Relaxed structures: Y2CuS2Te2O14

In Y2CuS2Te2O14, one S atom in 6 was replaced by Al or Se. All runs used one cell of 63 atoms, in which the atoms and the lattice relaxed.

Y2CuS2Te2O14 (P-1), spin-polarized, relaxed in r2SCAN:
{"group": "P-1", "cell": {"a": 5.163, "b": 7.847, "c": 8.132, "alpha": 62.35, "beta": 74.1, "gamma": 85.27}, "sites": [["Cu", "1a", 0, 0, 0], ["O", "2i", 0.1412, 0.7436, 0.937], ["O", "2i", 0.1476, 0.5843, 0.7391], ["O", "2i", 0.1771, 0.9212, 0.5935], ["O", "2i", 0.2527, 0.928, 0.1562], ["O", "2i", 0.2541, 0.5601, 0.3885], ["O", "2i", 0.2706, 0.1864, 0.7568], ["O", "2i", 0.4475, 0.2605, 0.2862], ["S", "2i", 0.2566, 0.7461, 0.7507], ["Te", "2i", 0.4925, 0.7279, 0.1528], ["Y", "2i", 0.0675, 0.2505, 0.5206]]}

Y2CuS2Te2O14 (P-1), spin-polarized, relaxed in HSE06:
{"group": "P-1", "cell": {"a": 5.186, "b": 7.873, "c": 8.165, "alpha": 62.54, "beta": 74.27, "gamma": 85.63}, "sites": [["Cu", "1a", 0, 0, 0], ["O", "2i", 0.1323, 0.5883, 0.7407], ["O", "2i", 0.1471, 0.7497, 0.9308], ["O", "2i", 0.1768, 0.9224, 0.5916], ["O", "2i", 0.251, 0.9261, 0.1567], ["O", "2i", 0.252, 0.5628, 0.3902], ["O", "2i", 0.2716, 0.1872, 0.7579], ["O", "2i", 0.4551, 0.2639, 0.292], ["S", "2i", 0.2519, 0.7481, 0.7475], ["Te", "2i", 0.4864, 0.7286, 0.1563], ["Y", "2i", 0.0733, 0.2513, 0.5205]]}

Al substituting for S in Y2CuS2Te2O14 (P-1), 1 in 6, spin-polarized, relaxed in r2SCAN:
63
Lattice="3.5037 4.0882 -6.8086 4.4776 -7.8219 -0.1768 -7.2687 -3.6741 -6.9507" pbc="T T T"
Cu 0.711 -7.407 -13.905
O -0.252 -7.884 -12.328
S 0.123 -4.461 -12.177
O -1.325 -4.255 -11.938
O -1.963 -1.599 -11.198
O 0.73 -5.284 -11.07
Y 1.321 -7.586 -10.683
Y -2.768 -3.528 -10.285
Y 2.33 -3.523 -10.286
O 2.95 -5.831 -9.879
O -2.126 -5.842 -9.838
O -4.068 -1.712 -9.576
O 0.959 -1.72 -9.631
O 0.002 -6.752 -8.959
O -2.051 -7.986 -8.89
S -1.457 -6.631 -8.755
O 0.523 0.991 -8.761
O -1.598 -0.137 -8.726
O 3.499 -0.421 -8.645
S -0.926 1.184 -8.591
O -1.265 -3.163 -8.523
O 3.785 -3.127 -8.539
Te 5.021 -1.528 -8.139
O -3.754 -3.71 -7.951
O 1.334 -3.714 -7.995
Te 0.223 -2.082 -7.957
O 6.478 -3.917 -7.889
Te -4.872 -2.069 -7.912
O -1.706 -6.005 -7.461
O 3.289 -5.994 -7.487
Cu 2.905 -3.673 -7.007
O 4.332 2.033 -6.952
Cu -2.196 -3.689 -6.929
O -3.169 -9.18 -6.654
O -2.653 -1.391 -6.534
O 2.386 -1.527 -6.389
Te -4.759 -5.344 -6.125
Te 5.555 -5.241 -6.09
Te 0.486 -5.325 -6.029
O -0.604 -3.67 -5.989
O 4.407 -3.67 -5.973
O -5.667 -3.578 -5.916
O 1.974 -4.256 -5.455
S 1.571 -8.557 -5.428
O -3.051 -4.143 -5.398
O 0.115 -8.335 -5.27
O 2.275 -7.26 -5.313
O -2.683 -7.249 -5.228
S 2.19 -0.837 -5.113
O 2.949 0.439 -5.07
O 0.762 -0.581 -4.921
O -0.265 -5.674 -4.356
O 4.798 -5.7 -4.393
O -2.365 -1.545 -4.125
O 2.795 -1.637 -3.987
Y 3.51 -3.989 -3.644
Y -1.522 -3.782 -3.627
Y -0.696 0.029 -3.172
O 2.44 -5.958 -2.935
O -0.195 -2.127 -2.886
O 2.347 -3.627 -1.828
Al 0.764 -2.874 -1.681
O 0.915 0.557 -1.568

Al substituting for S in Y2CuS2Te2O14 (P-1), 1 in 6, spin-polarized, relaxed in PBEsol:
63
Lattice="3.5265 4.0401 -6.7451 4.451 -7.7778 -0.2326 -7.2262 -3.7047 -6.8841" pbc="T T T"
Cu 0.747 -7.435 -13.831
O -0.201 -7.898 -12.251
S 0.123 -4.496 -12.099
O -1.337 -4.316 -11.867
O -1.911 -1.658 -11.085
O 0.756 -5.319 -10.997
Y 1.374 -7.613 -10.632
Y -2.754 -3.561 -10.206
Y 2.326 -3.548 -10.217
O -2.088 -5.867 -9.767
O 2.972 -5.854 -9.829
O 1.01 -1.746 -9.551
O -4.006 -1.752 -9.484
O 0.071 -6.773 -8.897
O -1.981 -8.029 -8.847
S -1.395 -6.66 -8.694
O 0.617 0.95 -8.67
O 3.553 -0.462 -8.619
O -1.498 -0.218 -8.634
O -1.252 -3.202 -8.477
O 3.8 -3.174 -8.51
S -0.84 1.123 -8.494
Te 5.069 -1.597 -8.086
O 6.447 -3.895 -7.873
O -3.733 -3.78 -7.887
O 1.345 -3.77 -7.949
Te 0.238 -2.105 -7.876
Te -4.846 -2.102 -7.815
O -1.644 -6.053 -7.38
O 3.35 -6.023 -7.428
Cu 2.915 -3.689 -6.97
Cu -2.166 -3.712 -6.889
O 4.355 2 -6.9
O -3.175 -9.15 -6.654
O -2.68 -1.401 -6.512
O 2.38 -1.518 -6.401
Te -4.695 -5.367 -6.086
Te 5.56 -5.238 -6.101
Te 0.515 -5.346 -6.03
O -0.572 -3.652 -5.961
O -5.623 -3.58 -5.867
O 4.423 -3.641 -5.945
S 1.514 -8.535 -5.446
O 1.997 -4.251 -5.42
O 0.049 -8.336 -5.285
O 2.198 -7.213 -5.33
O -3.014 -4.158 -5.348
O -2.731 -7.215 -5.191
S 2.172 -0.838 -5.11
O 2.915 0.458 -5.051
O 0.731 -0.603 -4.931
O -0.277 -5.689 -4.357
O 4.776 -5.712 -4.399
O -2.355 -1.558 -4.095
O 2.794 -1.638 -3.984
Y 3.524 -3.988 -3.641
Y -1.476 -3.797 -3.61
Y -0.688 0.022 -3.169
O 2.454 -5.933 -2.973
O -0.187 -2.116 -2.888
O 2.396 -3.612 -1.817
Al 0.801 -2.868 -1.696
O 0.896 0.545 -1.57

Se substituting for S in Y2CuS2Te2O14 (P-1), 1 in 6, spin-polarized, relaxed in r2SCAN:
63
Lattice="3.5767 4.2329 -6.9502 4.5286 -7.8441 -0.0493 -7.4051 -3.6037 -6.966" pbc="T T T"
O -0.289 -7.77 -12.251
S 0.093 -4.31 -12.216
O -1.346 -4.113 -11.952
O -1.934 -1.404 -11.214
O 0.741 -5.117 -11.127
Y 1.262 -7.437 -10.624
Y -2.796 -3.369 -10.311
Y 2.374 -3.376 -10.336
O -2.263 -5.692 -9.839
O 2.9 -5.69 -9.835
O -4.133 -1.553 -9.68
O 1.019 -1.575 -9.702
O -0.172 -6.669 -8.991
O 0.458 1.146 -8.966
O -2.295 -7.81 -8.839
O 3.435 -0.107 -8.785
O -1.685 0.045 -8.773
S -1.617 -6.494 -8.745
O 3.914 -3.051 -8.69
O -1.263 -3.022 -8.669
S -0.98 1.346 -8.697
O -3.849 -3.596 -8.069
O 1.329 -3.606 -8.08
O 6.505 -3.604 -8.08
Te 0.226 -2.032 -8.054
Te 5.387 -2.041 -8.071
Te -4.95 -2.018 -8.046
O -1.814 -5.847 -7.452
O 3.383 -5.844 -7.453
O 3.978 2.08 -7.212
Cu -2.879 -11.4 -6.997
Cu -2.24 -3.606 -6.987
Cu 2.933 -3.619 -6.994
O -3.313 -9.198 -6.559
O -2.679 -1.368 -6.531
O 2.507 -1.401 -6.501
Te -4.71 -5.165 -5.904
Te 0.473 -5.188 -5.93
Te 5.661 -5.18 -5.936
O -5.796 -3.576 -5.864
O -0.629 -3.612 -5.907
O 4.542 -3.617 -5.914
S 1.672 -8.558 -5.288
O -3.214 -4.176 -5.295
O 1.957 -4.2 -5.296
O 2.38 -7.256 -5.209
O -2.779 -7.242 -5.191
S 2.318 -0.74 -5.215
O 3.037 0.555 -5.132
O 0.233 -8.355 -5.033
O 0.878 -0.515 -4.986
O -0.347 -5.656 -4.299
O 4.839 -5.66 -4.306
O -2.222 -1.522 -4.146
O 2.932 -1.549 -4.109
Y -1.698 -3.854 -3.669
Y 3.522 -3.859 -3.668
Y -0.572 0.243 -3.356
O -0.079 -2.061 -2.925
O 2.619 -5.81 -2.762
O 2.251 -3.122 -1.889
Se 0.641 -2.901 -1.686
O 0.972 0.584 -1.701

Se substituting for S in Y2CuS2Te2O14 (P-1), 1 in 6, spin-polarized, relaxed in PBEsol:
63
Lattice="3.5987 4.1672 -6.8489 4.4922 -7.7975 -0.1275 -7.3507 -3.6552 -6.8784" pbc="T T T"
O -0.22 -7.82 -12.159
S 0.073 -4.367 -12.115
O 0.742 -3.036 -12.009
O -1.377 -4.213 -11.845
O -1.895 -1.504 -11.094
O 0.768 -5.175 -11.044
Y 1.331 -7.491 -10.559
Y -2.793 -3.431 -10.199
Y 2.353 -3.428 -10.243
O 2.917 -5.737 -9.754
O -2.22 -5.749 -9.743
O 1.073 -1.622 -9.578
O -4.06 -1.615 -9.537
O -0.075 -6.691 -8.923
O -2.178 -7.894 -8.787
O 0.576 1.1 -8.843
S -1.529 -6.552 -8.668
O 3.572 -0.219 -8.715
O -1.54 -0.079 -8.667
O -1.259 -3.084 -8.589
O 3.894 -3.101 -8.629
S -0.872 1.253 -8.563
O -3.834 -3.695 -7.966
O 1.32 -3.694 -7.998
O 6.474 -3.681 -8.025
Te 5.368 -2.076 -7.976
Te -4.924 -2.08 -7.907
Te 0.229 -2.082 -7.934
O -1.728 -5.932 -7.353
O 3.449 -5.921 -7.372
O 4.054 1.98 -7.079
Cu -2.862 -11.411 -6.991
Cu -2.21 -3.646 -6.919
Cu 2.942 -3.649 -6.949
O -3.344 -9.161 -6.582
O -2.704 -1.36 -6.501
O 2.464 -1.377 -6.495
Te 5.674 -5.191 -5.965
Te -4.648 -5.203 -5.885
Te 0.509 -5.211 -5.939
O -0.582 -3.596 -5.877
O 4.566 -3.59 -5.906
O -5.727 -3.578 -5.813
S 1.605 -8.536 -5.311
O 1.993 -4.209 -5.268
O 2.27 -7.201 -5.203
O -3.157 -4.192 -5.241
S 2.264 -0.749 -5.183
O 2.944 0.577 -5.066
O 0.155 -8.384 -5.042
O 0.812 -0.572 -4.947
O -0.358 -5.68 -4.31
O 4.808 -5.67 -4.336
O 2.928 -1.562 -4.099
O -2.195 -1.544 -4.115
Y 3.557 -3.868 -3.672
Y -1.637 -3.875 -3.649
Y -0.602 0.225 -3.31
O -0.078 -2.076 -2.896
O 2.623 -5.779 -2.767
O 2.335 -3.085 -1.878
Se 0.708 -2.909 -1.68
O 0.943 0.56 -1.686

Se substituting for S in Y2CuS2Te2O14 (P-1), 1 in 6, spin-polarized, relaxed in HSE06:
63
Lattice="3.5755 4.2442 -6.9921 4.5827 -7.8971 -0.0406 -7.4344 -3.5858 -7.0076" pbc="T T T"
O -0.276 -7.802 -12.326
S 0.143 -4.322 -12.259
O -1.275 -4.061 -11.968
O -1.952 -1.362 -11.272
O 0.77 -5.136 -11.173
Y 1.259 -7.47 -10.68
Y -2.766 -3.356 -10.369
Y 2.43 -3.387 -10.394
O -2.266 -5.695 -9.905
O 2.93 -5.713 -9.903
O -4.149 -1.563 -9.751
O 1.028 -1.612 -9.772
O -0.211 -6.736 -9.086
O 0.384 1.097 -9.062
O -2.36 -7.788 -8.875
S -1.639 -6.503 -8.816
O 3.348 -0.065 -8.817
O -1.791 0.105 -8.814
S -1.033 1.368 -8.774
O 3.951 -3.059 -8.727
O -1.252 -3.013 -8.706
O -3.849 -3.576 -8.122
O 1.357 -3.609 -8.126
O 6.557 -3.624 -8.12
Te 0.258 -2.056 -8.124
Te 5.445 -2.081 -8.139
Te -4.946 -2.02 -8.119
O -1.784 -5.834 -7.535
O 3.439 -5.849 -7.537
O 4 2.096 -7.29
Cu -2.854 -11.431 -7.03
Cu -2.242 -3.608 -7.026
Cu 2.959 -3.64 -7.03
O -3.321 -9.247 -6.547
O -2.712 -1.386 -6.526
O 2.501 -1.441 -6.493
Te 0.466 -5.188 -5.935
Te 5.682 -5.196 -5.94
Te -4.748 -5.145 -5.92
O 4.566 -3.656 -5.938
O -5.826 -3.575 -5.897
O -0.633 -3.634 -5.934
S 1.749 -8.605 -5.288
O -3.23 -4.194 -5.338
O 1.972 -4.235 -5.332
O -2.679 -7.302 -5.231
O 2.512 -7.344 -5.243
S 2.369 -0.758 -5.218
O 3.143 0.496 -5.169
O 0.33 -8.328 -5.015
O 0.951 -0.463 -4.967
O 4.878 -5.67 -4.313
O -0.334 -5.644 -4.304
O -2.231 -1.527 -4.156
O 2.953 -1.578 -4.116
Y -1.734 -3.871 -3.689
Y 3.52 -3.892 -3.681
Y -0.54 0.255 -3.378
O -0.081 -2.057 -2.944
O 2.662 -5.877 -2.786
O 2.194 -3.203 -1.94
Se 0.607 -2.911 -1.712
O 0.985 0.596 -1.7
